Relaxed structures: Li2FeP2S6

In Li2FeP2S6, every S atom was replaced by Se or Te. Each began in the structure of Li2FeP2S6, and the atoms and the lattice relaxed within its symmetry.

Li2FeP2Se6 (P312), held on the lattice of Li2FeP2S6, relaxed in PBEsol (VASP) (doubtful):
{"group": "P312", "cell": {"a": 5.929, "c": 6.465}, "sites": [["Fe", "1b", 0, 0, 0.5], ["Li", "1c", "1/3", "2/3", 0], ["Li", "1d", "1/3", "2/3", 0.5], ["P", "2i", "2/3", "1/3", 0.331], ["Se", "6l", 0.0134, 0.305, 0.7444]]}
